Computed properties of ZrPt3Si2 (P6/mmm)

ZrPt3Si2 was built from ZrCo3Si2 (P6/mmm) by replacing Co by Pt.

We optimised the atoms and lattice with plane-wave PBEsol, keeping the symmetry. For comparison we relaxed it with the hybrid HSE06, the machine-learned potential PET-OMat-S and r2SCAN.

Computing times, on virtual CPUs of a shared AMD EPYC server
Method | k-points | One run
PBEsol | 9×9×11 | 23 s on 1 CPU
r2SCAN | 9×9×11 | 24 s on 1 CPU
HSE06 | 7×7×9 | 31 s on 6 CPUs
HISS | 7×7×9 | 29 s on 6 CPUs
PET-OMat-S | n/a | under 1 s on 1 CPU
One run is the wall time to compute the 6-atom cell from scratch, at fixed geometry with those k-points, plus any analysis of its bands, orbitals and charges, which differs between methods.

A machine-learned potential finds that this structure, once disturbed, distorts and gains at least 119 meV per atom. HSE06 tends to make a metal's bands too wide and its moments too large, so a GGA is often nearer to measurement. The density of states is a broadened average over interpolated bands, and can be 20% or more from the value at the Fermi level itself.

The crystal is hexagonal (P6/mmm). Its primitive cell in extended XYZ format, in Å:
6
Lattice="5.3633 0 0 -2.6817 4.6448 0 0 0 3.8415" pbc="T T T"
Si 0 3.097 0
Si 2.682 1.548 0
Pt 2.682 0 1.921
Pt 1.341 2.322 1.921
Pt -1.341 2.322 1.921
Zr 0 0 0

Property | Method and value
Formation energy (eV/atom) | PBEsol gives −0.667, HSE06 gives −0.744, PET-OMat-S gives −0.630, r2SCAN gives −0.645
Volume per atom (Å³) | PBEsol gives 15.95, HSE06 gives 16.02, PET-OMat-S gives 16.38, r2SCAN gives 16.15
Bulk modulus (GPa) | PBEsol gives 211, HSE06 gives 210, PET-OMat-S gives 186, r2SCAN gives 207
Density of states at E_F (states/eV per atom) | PBEsol gives 0.74, HSE06 gives 0.58, r2SCAN gives 0.75
Shear modulus (GPa) | PBEsol gives 57, HSE06 gives 40, PET-OMat-S gives 42, r2SCAN gives 50
Debye temperature from elasticity (K) | PBEsol gives 282, HSE06 gives 238, PET-OMat-S gives 244, r2SCAN gives 264

It has no band gap in PBEsol, and the states at the Fermi level are mainly Zr d and Pt d. It has none in HSE06 or HISS either.

At 0 K, PBEsol finds it unstable, with imaginary vibration at the zone centre (down to 63i cm⁻¹).